Relaxed structures: CsNaAsH

In CsNaAsH, every Cs atom was replaced by K or Rb. Each began in the structure of CsNaAsH, and the atoms and the lattice relaxed within its symmetry.

CsNaAsH (P3m1), relaxed in PBEsol (Quantum ESPRESSO):
{"group": "P3m1", "cell": {"a": 5.208, "c": 4.737}, "sites": [["As", "1a", 0, 0, 0.4883], ["Cs", "1b", "1/3", "2/3", 0.9935], ["H", "1a", 0, 0, 0.8188], ["Na", "1c", "2/3", "1/3", 0.4904]]}

CsNaAsH (P3m1), relaxed in LDA (SIESTA):
{"group": "P3m1", "cell": {"a": 5.123, "c": 4.592}, "sites": [["As", "1a", 0, 0, 0.4847], ["Cs", "1b", "1/3", "2/3", 0.9914], ["H", "1a", 0, 0, 0.8277], ["Na", "1c", "2/3", "1/3", 0.4872]]}

KNaAsH (P3m1), relaxed in PBEsol (Quantum ESPRESSO):
{"group": "P3m1", "cell": {"a": 5.07, "c": 4.273}, "sites": [["As", "1a", 0, 0, 0.4791], ["H", "1a", 0, 0, 0.847], ["K", "1b", "1/3", "2/3", 0.9859], ["Na", "1c", "2/3", "1/3", 0.4791]]}

KNaAsH (P3m1), relaxed in LDA (SIESTA):
{"group": "P3m1", "cell": {"a": 4.975, "c": 4.159}, "sites": [["As", "1a", 0, 0, 0.4764], ["H", "1a", 0, 0, 0.8568], ["K", "1b", "1/3", "2/3", 0.9834], ["Na", "1c", "2/3", "1/3", 0.4745]]}

RbNaAsH (P3m1), relaxed in PBEsol (Quantum ESPRESSO):
{"group": "P3m1", "cell": {"a": 5.145, "c": 4.468}, "sites": [["As", "1a", 0, 0, 0.4834], ["H", "1a", 0, 0, 0.8348], ["Na", "1c", "2/3", "1/3", 0.4842], ["Rb", "1b", "1/3", "2/3", 0.9886]]}

RbNaAsH (P3m1), relaxed in LDA (SIESTA):
{"group": "P3m1", "cell": {"a": 5.051, "c": 4.329}, "sites": [["As", "1a", 0, 0, 0.4805], ["H", "1a", 0, 0, 0.8454], ["Na", "1c", "2/3", "1/3", 0.4797], ["Rb", "1b", "1/3", "2/3", 0.9855]]}

RbNaAsH (P3m1), held on the lattice of CsNaAsH, relaxed in r2SCAN (VASP):
{"group": "P3m1", "cell": {"a": 5.224, "c": 4.945}, "sites": [["As", "1a", 0, 0, 0.4906], ["H", "1a", 0, 0, 0.8034], ["Na", "1c", "2/3", "1/3", 0.4952], ["Rb", "1b", "1/3", "2/3", 0.002]]}

RbNaAsH (P3m1), held on the lattice of CsNaAsH, relaxed in PBEsol (Quantum ESPRESSO):
{"group": "P3m1", "cell": {"a": 5.208, "c": 4.737}, "sites": [["As", "1a", 0, 0, 0.4859], ["H", "1a", 0, 0, 0.8174], ["Na", "1c", "2/3", "1/3", 0.4914], ["Rb", "1b", "1/3", "2/3", 0.9965]]}

RbNaAsH (P3m1), held on the lattice of CsNaAsH, relaxed in LDA (SIESTA):
{"group": "P3m1", "cell": {"a": 5.123, "c": 4.593}, "sites": [["As", "1a", 0, 0, 0.4817], ["H", "1a", 0, 0, 0.8258], ["Na", "1c", "2/3", "1/3", 0.4878], ["Rb", "1b", "1/3", "2/3", 0.9958]]}
